Relaxed structures: Ta5Ge3

In Ta5Ge3, one Ge atom in 12 (9-fold site) was replaced by Ga or In. All runs used one cell of 32 atoms, in which the atoms and the lattice relaxed.

Ta5Ge3 (Fmmm), relaxed in PBE (VASP):
{"group": "Fmmm", "cell": {"a": 9.427, "b": 9.433, "c": 12.098}, "sites": [["Ge", "8f", 0.25, 0.25, 0.25], ["Ge", "8g", 0.1366, 0, 0], ["Ge", "8h", 0, 0.1364, 0.5], ["Ta", "8e", 0.25, 0.25, 0], ["Ta", "16m", 0, 0.1602, 0.1542], ["Ta", "16n", 0.1606, 0, 0.3455]]}

Ga substituting for Ge (9-fold site) in Ta5Ge3 (Fmmm), 1 in 12, relaxed in PBE (VASP):
{"group": "Cmm2", "cell": {"a": 9.431, "b": 12.101, "c": 9.428}, "sites": [["Ga", "2b", 0, 0.5, 0.6144], ["Ge", "2a", 0, 0, 0.1139], ["Ge", "2a", 0, 0, 0.3865], ["Ge", "2b", 0, 0.5, 0.8828], ["Ge", "4c", 0.25, 0.25, 0.0001], ["Ge", "4c", 0.25, 0.25, 0.5001], ["Ge", "4d", 0.1362, 0.5, 0.2506], ["Ge", "4d", 0.1368, 0, 0.75], ["Ta", "4d", 0.2494, 0, 0.4999], ["Ta", "4d", 0.2498, 0.5, 0.0003], ["Ta", "4e", 0, 0.154, 0.9108], ["Ta", "4e", 0, 0.1544, 0.5899], ["Ta", "4e", 0, 0.3461, 0.4113], ["Ta", "4e", 0, 0.3467, 0.0887], ["Ta", "8f", 0.1608, 0.1542, 0.2498], ["Ta", "8f", 0.1611, 0.3455, 0.7499]]}

In substituting for Ge (9-fold site) in Ta5Ge3 (Fmmm), 1 in 12, relaxed in PBE (VASP):
{"group": "Cmm2", "cell": {"a": 9.48, "b": 12.154, "c": 9.473}, "sites": [["Ge", "2a", 0, 0, 0.1126], ["Ge", "2a", 0, 0, 0.3828], ["Ge", "2b", 0, 0.5, 0.8862], ["Ge", "4c", 0.25, 0.25, 0.0034], ["Ge", "4c", 0.25, 0.25, 0.5018], ["Ge", "4d", 0.1363, 0.5, 0.2515], ["Ge", "4d", 0.1378, 0, 0.75], ["In", "2b", 0, 0.5, 0.6091], ["Ta", "4d", 0.2424, 0, 0.4967], ["Ta", "4d", 0.25, 0.5, 0.0009], ["Ta", "4e", 0, 0.1534, 0.5896], ["Ta", "4e", 0, 0.1543, 0.9109], ["Ta", "4e", 0, 0.338, 0.4011], ["Ta", "4e", 0, 0.347, 0.0879], ["Ta", "8f", 0.1605, 0.1544, 0.25], ["Ta", "8f", 0.1634, 0.3429, 0.7554]]}
